Crystal record: Hf4Ni4Sn3Ge (P-43m)

This crystal was derived from HfNiSn (F-43m) by replacing 25% of the Sn by Ge in an ordered pattern.

VASP relaxed the cell in PBEsol, with PBE PAW potentials (Ni, Ge_d, Sn_d, Hf_pv), a 500 eV cutoff, Gaussian smearing of 0.02 eV. A copy was also relaxed with the machine-learned potential PET-OMAD-S.

Computing times, on virtual CPUs of a shared Intel Xeon server
Method | k-points | One run
PBEsol (VASP) | 4×4×4 | 2.6 min on 1 CPU
PET-OMAD-S | n/a | under 1 s on 1 CPU
One run is the wall time to compute the 12-atom cell from scratch, at fixed geometry with those k-points, plus any analysis of its bands, orbitals and charges, which differs between methods.

The properties listed below are for a state with no moment on Ni. The thermal expansion is from quasi-harmonic theory to first order, for the perfect crystal. Against 85 measured crystals, PBEsol's mean coefficient was typically 8% off in insulators and 12% in metals, mostly too low, and one time in ten a quarter off or more. The phonons were computed in supercells, with k-meshes of their own. The learned potential's expansion is only a rough guide: typically 10% off PBEsol's, and at times a third or more.

Method | Band gap (eV) | Formation energy (eV/atom) | Volume per atom (Å³) | Mean linear thermal expansion coefficient at 300 K (10⁻⁶/K)
PBEsol | 0.42 | −0.702 | 17.78 | 7.93
PET-OMAD-S | n/a | n/a | 17.84 | 8.76

In PBEsol the gap is direct in this ordered cell; the valence edge is mainly Hf d; the conduction edge is mainly Ni d and Hf d.

At 0 K, PBEsol finds no imaginary vibration at the zone centre. Its PBEsol energy of mixing from HfNiSn and HfNiGe in the F-43m structure is +18 meV/atom.

The crystal is cubic (P-43m). Its primitive cell in POSCAR format:
Hf4Ni4Sn3Ge
1.0
0 0 -5.9751
0 -5.9751 0
-5.9751 0 0
Ni Ge Sn Hf
4 1 3 4
Direct
0.745 0.745 0.745
0.745 0.255 0.255
0.255 0.745 0.255
0.255 0.255 0.745
0.5 0.5 0.5
0.5 0 0
0 0.5 0
0 0 0.5
0 0 0
0 0.5 0.5
0.5 0 0.5
0.5 0.5 0